Computed properties of TiZrCGe (P-6m2)

TiZrCGe was derived from HfZrCGe (P-6m2) by replacing Hf by Ti.

How was it computed?
The geometry is from r2SCAN (our DFT code, 500 eV cutoff) under symmetry constraints. Values from the hybrid HSE06 (our DFT code) follow a separate relaxation.

Computing times, on virtual CPUs of a shared AMD EPYC server
Method | k-points | One run
r2SCAN (our DFT code) | 14×14×3 | 58 s on 1 CPU
r2SCAN+SOC (our DFT code) | 14×14×3 | 2.1 min on 1 CPU
TM (VASP) | 14×14×3 | not given
HSE12s (our DFT code) | 11×11×3 | 50 s on 6 CPUs
HSE06 (our DFT code) | 11×11×3 | 48 s on 6 CPUs
PBEsol+DMFT (w2dynamics) | 16×16×4 | not given
One run is the wall time to compute the 8-atom cell from scratch, at fixed geometry with those k-points, plus any analysis of its bands, orbitals and charges, which differs between methods. DMFT's k-points and times are for primitive cells, which can have fewer atoms, and one run covers its bands and all the iterations of its loop.

The formation energy's elemental references include diamond-cubic C. The resistivity is only the part that phonons cause in a perfect, ordered crystal, by the Boltzmann equation with harmonic phonons and no thermal expansion. In tests, half of 74 compounds measured 1.1 to 2 times r2SCAN's value, or 1.2 to 2.1 times PBEsol's, in part from their defects. A quarter measured more, carbides often several times as much, and a few about a third less than was computed. The mean over directions is the inverse of the mean conductivity, and is near a polycrystal's value. HSE06 tends to make a metal's bands too wide and its moments too large, so a GGA is often nearer to measurement.

Where are the atoms?
data_TiZrCGe
_symmetry_space_group_name_H-M 'P-6m2'
_symmetry_Int_Tables_number 187
_cell_length_a 3.214
_cell_length_b 3.214
_cell_length_c 13.344
_cell_angle_alpha 90
_cell_angle_beta 90
_cell_angle_gamma 120
loop_
_atom_site_label
_atom_site_fract_x
_atom_site_fract_y
_atom_site_fract_z
C1 0.3333 0.6667 0.2666
Ge1 0.6667 0.3333 0
Ge2 0 0 0.5
Zr1 0 0 0.166
Ti1 0.6667 0.3333 0.3485

What does the calculation predict?
Method | Formation energy (eV/atom) | Volume per atom (Å³) | Resistivity from phonons at 300 K (mean over directions), in μΩ cm
r2SCAN | −0.889 | 14.93 | 31.6
HSE06 | −0.903 | 14.73 | n/a

It has no band gap in r2SCAN, and the states at the Fermi level are mainly Ti d and Zr d. It has none in HSE12s or HSE06 either. PBEsol in our DFT code disagrees on the resistivity from phonons at 300 K (mean over directions), giving 23.4 μΩ cm. Dynamical mean-field theory (PBEsol+DMFT in w2dynamics; U = 3.7 eV and J = 0.57 eV on Ti d) describes the paramagnet at 600 K. Such results depend on U and J. The paramagnet is a Fermi liquid. It has a mass enhancement of 1.0 and no large unscreened d moment.

What is known of its stability?
At 0 K, r2SCAN finds no imaginary vibration in a supercell of 400 atoms.